Relaxed structures: CdZn3S3Se

In CdZn3S3Se, one Se atom in 4 was replaced by As or Te. All runs used one cell of 32 atoms, in which the atoms and the lattice relaxed.

CdZn3S3Se (Pmm2), relaxed in r2SCAN+D3(BJ):
{"group": "Pmm2", "cell": {"a": 3.908, "b": 3.91, "c": 11.186}, "sites": [["Cd", "1a", 0, 0, 0.9966], ["S", "1b", 0, 0.5, 0.138], ["S", "1b", 0, 0.5, 0.6253], ["S", "1c", 0.5, 0, 0.8553], ["Se", "1c", 0.5, 0, 0.3814], ["Zn", "1a", 0, 0, 0.5099], ["Zn", "1d", 0.5, 0.5, 0.2528], ["Zn", "1d", 0.5, 0.5, 0.7408]]}

As substituting for Se in CdZn3S3Se (Pmm2), 1 in 4, spin-polarized, relaxed in r2SCAN:
{"group": "Fmm2", "cell": {"a": 7.776, "b": 15.672, "c": 22.771}, "sites": [["As", "4a", 0, 0, 0.9332], ["Cd", "8c", 0, 0.1249, 0.6277], ["Cd", "8c", 0, 0.1254, 0.1267], ["S", "4a", 0, 0, 0.1965], ["S", "4a", 0, 0, 0.6975], ["S", "8c", 0, 0.2498, 0.1971], ["S", "16e", 0.2486, 0.1256, 0.5563], ["S", "16e", 0.2491, 0.1254, 0.3117], ["Se", "4a", 0, 0, 0.435], ["Se", "8c", 0, 0.2498, 0.9338], ["Zn", "8b", 0.25, 0.25, 0.2544], ["Zn", "8b", 0.25, 0.25, 0.4983], ["Zn", "8c", 0, 0.1223, 0.8701], ["Zn", "8c", 0, 0.1251, 0.3699], ["Zn", "8d", 0.2419, 0, 0.0001], ["Zn", "8d", 0.2489, 0, 0.2547]]}

As substituting for Se in CdZn3S3Se (Pmm2), 1 in 4, spin-polarized, relaxed in PBEsol:
{"group": "Fmm2", "cell": {"a": 7.722, "b": 15.569, "c": 22.607}, "sites": [["As", "4a", 0, 0, 0.9332], ["Cd", "8c", 0, 0.125, 0.6278], ["Cd", "8c", 0, 0.1254, 0.1266], ["S", "4a", 0, 0, 0.1962], ["S", "4a", 0, 0, 0.6972], ["S", "8c", 0, 0.2498, 0.1968], ["S", "16e", 0.2484, 0.1256, 0.5566], ["S", "16e", 0.2491, 0.1254, 0.3116], ["Se", "4a", 0, 0, 0.4352], ["Se", "8c", 0, 0.2498, 0.9339], ["Zn", "8b", 0.25, 0.25, 0.2541], ["Zn", "8b", 0.25, 0.25, 0.4987], ["Zn", "8c", 0, 0.1225, 0.8699], ["Zn", "8c", 0, 0.1249, 0.3698], ["Zn", "8d", 0.242, 0, 0.0005], ["Zn", "8d", 0.2488, 0, 0.2545]]}

As substituting for Se in CdZn3S3Se (Pmm2), 1 in 4, spin-polarized, relaxed in r2SCAN+D3(BJ):
{"group": "Fmm2", "cell": {"a": 7.73, "b": 15.583, "c": 22.673}, "sites": [["As", "4a", 0, 0, 0.9332], ["Cd", "8c", 0, 0.1249, 0.6278], ["Cd", "8c", 0, 0.1254, 0.1266], ["S", "4a", 0, 0, 0.1965], ["S", "4a", 0, 0, 0.6976], ["S", "8c", 0, 0.2498, 0.1971], ["S", "16e", 0.2485, 0.1256, 0.5563], ["S", "16e", 0.2491, 0.1254, 0.3117], ["Se", "4a", 0, 0, 0.4351], ["Se", "8c", 0, 0.2498, 0.9337], ["Zn", "8b", 0.25, 0.25, 0.2544], ["Zn", "8b", 0.25, 0.25, 0.4983], ["Zn", "8c", 0, 0.1223, 0.87], ["Zn", "8c", 0, 0.125, 0.3699], ["Zn", "8d", 0.2419, 0, 0.0001], ["Zn", "8d", 0.2488, 0, 0.2548]]}

Te substituting for Se in CdZn3S3Se (Pmm2), 1 in 4, relaxed in r2SCAN:
{"group": "Fmm2", "cell": {"a": 7.909, "b": 15.809, "c": 22.565}, "sites": [["Cd", "8c", 0, 0.1245, 0.1265], ["Cd", "8c", 0, 0.1258, 0.6283], ["S", "4a", 0, 0, 0.1971], ["S", "4a", 0, 0, 0.6977], ["S", "8c", 0, 0.2491, 0.1971], ["S", "16e", 0.2475, 0.1262, 0.5574], ["S", "16e", 0.2479, 0.126, 0.311], ["Se", "4a", 0, 0, 0.4343], ["Se", "8c", 0, 0.248, 0.4344], ["Te", "4a", 0, 0, 0.9343], ["Zn", "8b", 0.25, 0.25, 0.2533], ["Zn", "8b", 0.25, 0.25, 0.4986], ["Zn", "8c", 0, 0.1244, 0.3699], ["Zn", "8c", 0, 0.1313, 0.8666], ["Zn", "8d", 0.239, 0, 0.5024], ["Zn", "8d", 0.2499, 0, 0.2544]]}

Te substituting for Se in CdZn3S3Se (Pmm2), 1 in 4, relaxed in PBEsol:
{"group": "Fmm2", "cell": {"a": 7.857, "b": 15.704, "c": 22.395}, "sites": [["Cd", "8c", 0, 0.1244, 0.1265], ["Cd", "8c", 0, 0.1259, 0.6283], ["S", "4a", 0, 0, 0.1969], ["S", "4a", 0, 0, 0.6973], ["S", "8c", 0, 0.249, 0.1968], ["S", "16e", 0.2475, 0.1262, 0.5577], ["S", "16e", 0.2479, 0.1259, 0.3109], ["Se", "4a", 0, 0, 0.4344], ["Se", "8c", 0, 0.2481, 0.4345], ["Te", "4a", 0, 0, 0.9345], ["Zn", "8b", 0.25, 0.25, 0.2531], ["Zn", "8b", 0.25, 0.25, 0.4989], ["Zn", "8c", 0, 0.1244, 0.3698], ["Zn", "8c", 0, 0.1313, 0.8664], ["Zn", "8d", 0.239, 0, 0.5027], ["Zn", "8d", 0.25, 0, 0.7542]]}

Te substituting for Se in CdZn3S3Se (Pmm2), 1 in 4, relaxed in r2SCAN+D3(BJ):
{"group": "Fmm2", "cell": {"a": 7.866, "b": 15.723, "c": 22.453}, "sites": [["Cd", "8c", 0, 0.1244, 0.8736], ["Cd", "8c", 0, 0.1258, 0.3716], ["S", "4a", 0, 0, 0.3022], ["S", "4a", 0, 0, 0.8028], ["S", "8c", 0, 0.249, 0.8029], ["S", "16e", 0.2474, 0.1263, 0.4426], ["S", "16e", 0.2479, 0.126, 0.689], ["Se", "4a", 0, 0, 0.5657], ["Se", "8c", 0, 0.248, 0.5656], ["Te", "4a", 0, 0, 0.0657], ["Zn", "8b", 0.25, 0.25, 0.0014], ["Zn", "8b", 0.25, 0.25, 0.2467], ["Zn", "8c", 0, 0.1244, 0.6301], ["Zn", "8c", 0, 0.1314, 0.1335], ["Zn", "8d", 0.2389, 0, 0.4976], ["Zn", "8d", 0.2499, 0, 0.7455]]}
